Relaxed structures: Bi2Sb4O8S

In Bi2Sb4O8S, every S atom was replaced by Se or Te. Each began in the structure of Bi2Sb4O8S, and the atoms and the lattice relaxed within its symmetry.

Bi2Sb4O8S (P-1), relaxed in HSE06 (our DFT code):
{"group": "P-1", "cell": {"a": 6.912, "b": 7.383, "c": 7.856, "alpha": 94.78, "beta": 109.57, "gamma": 116.34}, "sites": [["Bi", "2i", 0.0752, 0.8916, 0.7055], ["O", "2i", 0.0506, 0.9004, 0.3981], ["O", "2i", 0.11, 0.5219, 0.7223], ["O", "2i", 0.2634, 0.367, 0.4352], ["O", "2i", 0.3804, 0.7912, 0.5652], ["S", "1a", 0, 0, 0], ["Sb", "2i", 0.1678, 0.7387, 0.2979], ["Sb", "2i", 0.4038, 0.5733, 0.6811]]}

Bi2Sb4O8S (P-1), relaxed in BEEF-vdW (VASP):
{"group": "P-1", "cell": {"a": 6.877, "b": 7.324, "c": 7.908, "alpha": 94.5, "beta": 111.69, "gamma": 116.51}, "sites": [["Bi", "2i", 0.0981, 0.8938, 0.7111], ["O", "2i", 0.03, 0.8821, 0.3928], ["O", "2i", 0.1301, 0.5452, 0.7387], ["O", "2i", 0.2637, 0.3698, 0.4275], ["O", "2i", 0.396, 0.8024, 0.5747], ["S", "1a", 0, 0, 0], ["Sb", "2i", 0.1607, 0.7302, 0.2926], ["Sb", "2i", 0.4287, 0.5794, 0.691]]}

Bi2Sb4O8S (P-1), relaxed in r2SCAN+D4 (our DFT code):
{"group": "P-1", "cell": {"a": 6.626, "b": 6.896, "c": 7.698, "alpha": 92.25, "beta": 114.84, "gamma": 118.6}, "sites": [["Bi", "2i", 0.1457, 0.906, 0.7199], ["O", "2i", 0.0315, 0.8763, 0.3982], ["O", "2i", 0.1557, 0.5686, 0.7461], ["O", "2i", 0.2537, 0.3707, 0.4138], ["O", "2i", 0.4352, 0.8206, 0.5864], ["S", "1a", 0, 0, 0], ["Sb", "2i", 0.1641, 0.731, 0.2888], ["Sb", "2i", 0.4692, 0.5809, 0.7061]]}

Bi2Sb4O8Se (P-1), relaxed in PBEsol (our DFT code):
{"group": "P-1", "cell": {"a": 6.644, "b": 6.829, "c": 7.957, "alpha": 65.14, "beta": 65.36, "gamma": 60.94}, "sites": [["Bi", "2i", 0.2499, 0.8978, 0.2899], ["O", "2i", 0.126, 0.6206, 0.4127], ["O", "2i", 0.1547, 0.8782, 0.5981], ["O", "2i", 0.3871, 0.1717, 0.59], ["O", "2i", 0.4083, 0.4361, 0.7422], ["Sb", "2i", 0.1089, 0.4286, 0.6992], ["Sb", "2i", 0.4332, 0.7431, 0.7029], ["Se", "1a", 0, 0, 0]]}

Bi2Sb4O8Se (P-1), relaxed in r2SCAN (our DFT code):
{"group": "P-1", "cell": {"a": 6.667, "b": 6.994, "c": 8.016, "alpha": 92.28, "beta": 113.04, "gamma": 117.92}, "sites": [["Bi", "2i", 0.1255, 0.8937, 0.7043], ["O", "2i", 0.0374, 0.8835, 0.4011], ["O", "2i", 0.1346, 0.5522, 0.7258], ["O", "2i", 0.2597, 0.3713, 0.4224], ["O", "2i", 0.4222, 0.8132, 0.5796], ["Sb", "2i", 0.1722, 0.7367, 0.3001], ["Sb", "2i", 0.4491, 0.5738, 0.6917], ["Se", "1a", 0, 0, 0]]}

Bi2Sb4O8Se (P-1), relaxed in r2SCAN+D4 (our DFT code):
{"group": "P-1", "cell": {"a": 6.613, "b": 6.896, "c": 7.944, "alpha": 91.67, "beta": 114.35, "gamma": 118.4}, "sites": [["Bi", "2i", 0.143, 0.8991, 0.7089], ["O", "2i", 0.0357, 0.8802, 0.401], ["O", "2i", 0.1496, 0.5608, 0.7372], ["O", "2i", 0.2543, 0.3716, 0.4176], ["O", "2i", 0.4307, 0.8169, 0.584], ["Sb", "2i", 0.1704, 0.7351, 0.2965], ["Sb", "2i", 0.4619, 0.5733, 0.698], ["Se", "1a", 0, 0, 0]]}

Bi2Sb4O8Te (P-1), relaxed in PBEsol (our DFT code):
{"group": "P-1", "cell": {"a": 6.636, "b": 6.854, "c": 8.405, "alpha": 66.99, "beta": 66.91, "gamma": 61.17}, "sites": [["Bi", "2i", 0.4457, 0.1104, 0.6937], ["O", "2i", 0.1492, 0.8243, 0.4145], ["O", "2i", 0.1624, 0.3804, 0.5813], ["O", "2i", 0.3679, 0.883, 0.5934], ["O", "2i", 0.4194, 0.4464, 0.7216], ["Sb", "2i", 0.1254, 0.7469, 0.6882], ["Sb", "2i", 0.2347, 0.5625, 0.3153], ["Te", "1a", 0, 0, 0]]}

Bi2Sb4O8Te (P-1), relaxed in r2SCAN (our DFT code):
{"group": "P-1", "cell": {"a": 6.652, "b": 7.018, "c": 8.497, "alpha": 91.69, "beta": 111.88, "gamma": 117.47}, "sites": [["Bi", "2i", 0.1173, 0.8831, 0.6871], ["O", "2i", 0.0441, 0.8897, 0.406], ["O", "2i", 0.1223, 0.5406, 0.7083], ["O", "2i", 0.2624, 0.3726, 0.4293], ["O", "2i", 0.415, 0.8081, 0.5752], ["Sb", "2i", 0.1815, 0.7421, 0.3137], ["Sb", "2i", 0.4381, 0.5652, 0.6782], ["Te", "1a", 0, 0, 0]]}

Bi2Sb4O8Te (P-1), relaxed in BEEF-vdW (VASP):
{"group": "P-1", "cell": {"a": 6.779, "b": 7.27, "c": 8.596, "alpha": 92.78, "beta": 111.98, "gamma": 115.73}, "sites": [["Bi", "2i", 0.1036, 0.877, 0.685], ["O", "2i", 0.0319, 0.8848, 0.3992], ["O", "2i", 0.1296, 0.539, 0.7215], ["O", "2i", 0.2648, 0.371, 0.4343], ["O", "2i", 0.3917, 0.7963, 0.5712], ["Sb", "2i", 0.1651, 0.7321, 0.3079], ["Sb", "2i", 0.4344, 0.5697, 0.6784], ["Te", "1a", 0, 0, 0]]}

Bi2Sb4O8Te (P-1), relaxed in r2SCAN+D4 (our DFT code):
{"group": "P-1", "cell": {"a": 6.6, "b": 6.919, "c": 8.425, "alpha": 91.18, "beta": 112.94, "gamma": 118.05}, "sites": [["Bi", "2i", 0.1333, 0.889, 0.6913], ["O", "2i", 0.0426, 0.8864, 0.406], ["O", "2i", 0.1342, 0.5483, 0.717], ["O", "2i", 0.2573, 0.3731, 0.4246], ["O", "2i", 0.4242, 0.812, 0.5793], ["Sb", "2i", 0.1819, 0.7412, 0.3113], ["Sb", "2i", 0.4476, 0.5633, 0.683], ["Te", "1a", 0, 0, 0]]}

Bi2Sb4O8Se (P-1), held on the lattice of Bi2Sb4O8S, relaxed in HSE06 (our DFT code):
{"group": "P-1", "cell": {"a": 6.914, "b": 7.394, "c": 7.852, "alpha": 94.84, "beta": 109.8, "gamma": 116.21}, "sites": [["Bi", "2i", 0.0802, 0.8848, 0.6957], ["O", "2i", 0.0413, 0.8947, 0.3938], ["O", "2i", 0.1148, 0.5273, 0.7238], ["O", "2i", 0.265, 0.3668, 0.438], ["O", "2i", 0.3769, 0.7903, 0.5615], ["Sb", "2i", 0.1593, 0.7339, 0.2922], ["Sb", "2i", 0.4104, 0.5783, 0.6823], ["Se", "1a", 0, 0, 0]]}

Bi2Sb4O8Se (P-1), held on the lattice of Bi2Sb4O8S, relaxed in PBEsol (our DFT code):
{"group": "P-1", "cell": {"a": 6.66, "b": 6.809, "c": 7.711, "alpha": 63.96, "beta": 64.65, "gamma": 60.9}, "sites": [["Bi", "2i", 0.2541, 0.9041, 0.2821], ["O", "2i", 0.1303, 0.6212, 0.4069], ["O", "2i", 0.1555, 0.8723, 0.6025], ["O", "2i", 0.3857, 0.171, 0.5932], ["O", "2i", 0.4059, 0.4271, 0.7564], ["Sb", "2i", 0.1057, 0.4282, 0.7064], ["Sb", "2i", 0.4341, 0.7363, 0.7113], ["Se", "1a", 0, 0, 0]]}

Bi2Sb4O8Se (P-1), held on the lattice of Bi2Sb4O8S, relaxed in r2SCAN (our DFT code):
{"group": "P-1", "cell": {"a": 6.685, "b": 7.007, "c": 7.774, "alpha": 93.05, "beta": 113.27, "gamma": 118.05}, "sites": [["Bi", "2i", 0.1335, 0.897, 0.709], ["O", "2i", 0.0302, 0.8756, 0.3957], ["O", "2i", 0.1409, 0.5619, 0.7351], ["O", "2i", 0.2582, 0.3688, 0.4183], ["O", "2i", 0.4232, 0.8135, 0.5803], ["Sb", "2i", 0.1645, 0.7284, 0.2913], ["Sb", "2i", 0.4568, 0.5791, 0.6981], ["Se", "1a", 0, 0, 0]]}

Bi2Sb4O8Se (P-1), held on the lattice of Bi2Sb4O8S, relaxed in r2SCAN+D4 (our DFT code):
{"group": "P-1", "cell": {"a": 6.628, "b": 6.896, "c": 7.698, "alpha": 92.18, "beta": 114.87, "gamma": 118.61}, "sites": [["Bi", "2i", 0.1529, 0.9043, 0.7158], ["O", "2i", 0.03, 0.8736, 0.3965], ["O", "2i", 0.1588, 0.5703, 0.7489], ["O", "2i", 0.2506, 0.3704, 0.4123], ["O", "2i", 0.433, 0.8178, 0.5863], ["Sb", "2i", 0.1638, 0.7279, 0.2879], ["Sb", "2i", 0.4673, 0.5758, 0.7051], ["Se", "1a", 0, 0, 0]]}
